Crystal record: Ta3W2Mo (P4/mmm)

The starting structure is a calculated one from the Alexandria database (agm003438984).

The geometry is from r2SCAN (VASP, 450 eV cutoff) under symmetry constraints. Values from PBEsol (VASP) and the machine-learned potential MACE-MPA-0 follow a separate relaxation.

Computing times, on virtual CPUs of a shared Intel Xeon server
Method | k-points | One run
r2SCAN (VASP) | 12×12×4 | not given
r2SCAN (GPAW) | 12×12×4 | 89 s on 8 CPUs
PBEsol (VASP) | 12×12×4 | not given
SCAN+rVV10 (VASP) | 12×12×4 | not given
MACE-MPA-0 | n/a | under 1 s on 1 CPU
PBEsol+DMFT (w2dynamics) | 12×12×4 | not given
One run is the wall time to compute the 6-atom cell from scratch, at fixed geometry with those k-points, plus any analysis of its bands, orbitals and charges, which differs between methods. DMFT's k-points and times are for primitive cells, which can have fewer atoms, and one run covers its bands and all the iterations of its loop.

The density of states is a broadened average over interpolated bands, and can be 20% or more from the value at the Fermi level itself.

The crystal is tetragonal (P4/mmm). Its primitive cell in extended XYZ format, in Å:
6
Lattice="3.2261 0 0 0 3.2261 0 0 0 9.6831" pbc="T T T"
Mo 1.613 1.613 4.842
Ta 0 0 0
Ta 0 0 3.238
Ta 0 0 6.445
W 1.613 1.613 1.615
W 1.613 1.613 8.069

Property | Method and value
Formation energy (eV/atom) | r2SCAN gives −0.127, PBEsol gives −0.129, MACE-MPA-0 gives −0.137
Volume per atom (Å³) | r2SCAN gives 16.80, PBEsol gives 16.46, MACE-MPA-0 gives 17.02
Bulk modulus (GPa) | PBEsol gives 259, MACE-MPA-0 gives 288
Density of states at E_F (states/eV per atom) | r2SCAN gives 0.74, PBEsol gives 0.71
Shear modulus (GPa) | PBEsol gives 81, MACE-MPA-0 gives 88
Debye temperature from elasticity (K) | PBEsol gives 288, MACE-MPA-0 gives 303
Highest phonon at Γ (cm⁻¹) | PBEsol gives 230, MACE-MPA-0 gives 215

It has no band gap in r2SCAN, and the states at the Fermi level are mainly W d and Ta d. Dynamical mean-field theory (PBEsol+DMFT in w2dynamics; U = 3.2 eV and J = 0.53 eV on Mo d) describes the paramagnet at 600 K. Such results depend on U and J. The paramagnet is a Fermi liquid. It has a mass enhancement of 1.0 and no large unscreened d moment.

At 0 K, PBEsol finds no imaginary vibration at the zone centre.